Magnetic moments of VSbO2F2 (C2/c)

The starting structure is that of SbFeO2F2 (C2/c), with Fe replaced by V.

Method
VASP relaxed the atoms and the lattice in PBE+U, with PBE PAW potentials (O, F, V_pv, Sb), a 520 eV cutoff, Gaussian smearing of 0.05 eV, U = 3.25 eV on V d and 5×5×4 k-points along the computed cell's own vectors. r2SCAN was run once at that geometry, with no U, from the same starting spins. The spins are collinear and spin–orbit coupling is left out, so no moment has an orbital part. An atom's moment is the part within a sphere round it, so the atoms' moments needn't add up to the cell's. In a test, such moments on V to Ni lay typically 0.2 to 0.4 μB from measured ordered moments. In a test, a search of spin orders like the one below ended with antiparallel spins for three in four known antiferromagnets, and with parallel ones for seven in eight ferromagnets.

Computing times, on virtual CPUs of a shared server
Method | k-points | Work | Runs | Total CPU time
PBE+U (VASP) | 5×5×4 | 1 cell of 12 atoms, relaxed | 8 | 4.3 h
r2SCAN (VASP) | 5×5×4 | 1 cell of 12 atoms, fixed geometry | 1 | 62 min
A total includes any relaxation, mostly from another method's geometry, and further runs for band edges, spin states, other properties or references, whose cells and meshes can differ.

The PBE+U formation energy is against the pure elements, each relaxed by the same method but with no U on V. It includes the fitted corrections of Wang et al. (2021) that the Materials Project uses: −0.687 eV for each O, −0.462 eV for each F and −1.700 eV for each V. In a test on known compounds, such values lay typically 0.05 eV per atom from measured enthalpies, and over 0.18 in one case of ten. It doesn't show whether the crystal is stable against other compounds.

Results
Net spin moment of the 12-atom cell: PBE+U gives 0.00 μB, r2SCAN gives 0.00 μB
Formation energy: PBE+U gives −2.573 eV/atom
Volume: PBE+U gives 14.04 Å³ per atom

In PBE+U the state given has antiparallel spins that cancel, and a gap at the computed k-points. Its spins started with sizes of 3 μB on V. The crystal was first relaxed from a start with parallel spins, and two other patterns of signs were then tried at that geometry. The lower lay 4 meV per atom of V below the first state, so it was relaxed in its turn and is the one given. The first had parallel spins, with a net moment of 4.00 μB for this cell. So small a difference leaves the true order open. The relaxation kept the symmetry of the atoms and their starting spins. Any distortions of under 0.02 Å were then averaged out.

Structure
The crystal is monoclinic (C2/c). Its 12-atom cell in extended XYZ format, in Å:
12
Lattice="6.033 -2.5563 0.0044 6.033 2.5563 0.0044 -1.3341 0 5.4593" pbc="T T T"
O -0.116 0.452 5.303
O 10.18 0.452 2.895
O 10.847 -0.452 0.166
O 0.551 -0.452 2.573
F 8.144 0.233 1.033
F 3.255 0.233 1.705
F 2.588 -0.233 4.435
F 7.477 -0.233 3.763
V 3.016 1.278 0.002
V 2.349 -1.278 2.732
Sb 5.699 -1.637 1.369
Sb 5.032 1.637 4.099

Spin moments in μB, in the same order of atoms:
PBE+U: −0.02 0.02 −0.02 0.02 0.00 0.00 0.00 0.00 1.90 −1.90 0.00 0.00
r2SCAN: −0.03 0.03 −0.03 0.03 0.01 −0.01 0.01 −0.01 1.86 −1.86 0.00 0.00